Trigonal K4ZnSbAs from first principles

This crystal was built from K4ZnPAs (R3m; itself made from K4ZnP2 by substitution) by replacing P by Sb.

We optimised the atoms and lattice with plane-wave PBE in our DFT code, keeping the symmetry. We then ran the hybrid HSE06@PBE (GPAW) on the result. For comparison we relaxed it with the machine-learned potential PET-OMAD-S.

Computing times, on virtual CPUs of a shared Intel Xeon (Granite Rapids) server
Method | k-points | One run
PBE (our DFT code) | 5×5×5 | 80 s on 1 CPU
HSE06@PBE (GPAW) | 3×3×3 | not given
PET-OMAD-S | n/a | under 1 s on 1 CPU
One run is the wall time to compute the 7-atom cell from scratch, at fixed geometry with those k-points, plus any analysis of its bands, orbitals and charges, which differs between methods.

Trigonal, R3m (No. 160, hexagonal axes), with a = 5.925 Å, c = 28.101 Å
Sb 3a (0, 0, 0.9145)
K 3a (0, 0, 0.7879), 3a (0, 0, 0.2053), 3a (0, 0, 0.6176), 3a (0, 0, 0.3845)
Zn 3a (0, 0, 0.0040)
As 3a (0, 0, 0.0862)

At 0 K, PBE finds no imaginary vibration at the zone centre.

Property | PBE | HSE06@PBE | PET-OMAD-S
Band gap (eV) | 0.77 | 1.27 | n/a
Formation energy (eV/atom) | −0.450 | n/a | −0.414
Volume per atom (Å³) | 40.68 | n/a | 38.46
Bulk modulus (GPa) | 14 | n/a | 14
Harmonic-mean electron mass (m_e) | 0.233 | n/a | n/a
Shear modulus (GPa) | 6 | n/a | 5
Highest TO phonon at Γ (cm⁻¹) | 295 | n/a | 310

In PBE the gap is nearly direct; the valence edge is mainly Sb p and As p.